Sn2Pb5Si (Pm)

This crystal was derived from GeSi3 (R3m; itself made from Si by substitution) by replacing Ge by Sn, then replacing 83.3% of the Si by Pb in an ordered pattern.

Method
We optimised the atoms and lattice with plane-wave PBE in VASP, keeping the symmetry.

Computing times, on virtual CPUs of a shared server
Method | k-points | One run
PBE (VASP) | 10×6×6 | 5.2 min on 6 CPUs
One run is the wall time to compute the 8-atom cell from scratch, at fixed geometry with those k-points, plus any analysis of its bands, orbitals and charges, which differs between methods.

The density of states is a broadened average over interpolated bands, and can be 20% or more from the value at the Fermi level itself.

Properties
Formation energy (eV/atom): PBE gives 0.277
Volume per atom (Å³): PBE gives 38.83
Density of states within 0.4 eV of E_F (states/eV per atom): PBE gives 0.29

It has no band gap in PBE, and the states at the Fermi level are mainly Pb p and Sn p. Local-orbital LDA in the program CP2K disagrees on the volume per atom, giving 33.64 Å³. The machine-learned potential SevenNet-l3i5 has no result, as its relaxation didn't settle in 90 steps.

Stability
In PBE it is unstable against its elements.

Structure
The crystal is monoclinic (Pm). Its primitive cell in extended XYZ format, in Å:
8
Lattice="-2.3793 -4.1211 0 -7.2419 4.1811 0.0207 2.4312 -1.4037 -7.8125" pbc="T T T"
Si -4.817 0.034 -2.949
Pb 0.045 -0.026 -2.865
Pb -4.655 2.687 -1.991
Pb -2.578 -1.259 -2.014
Pb -4.809 0.029 -5.736
Pb 0.009 -0.005 -5.854
Sn 0.027 -2.763 -6.865
Sn -2.387 1.378 -6.809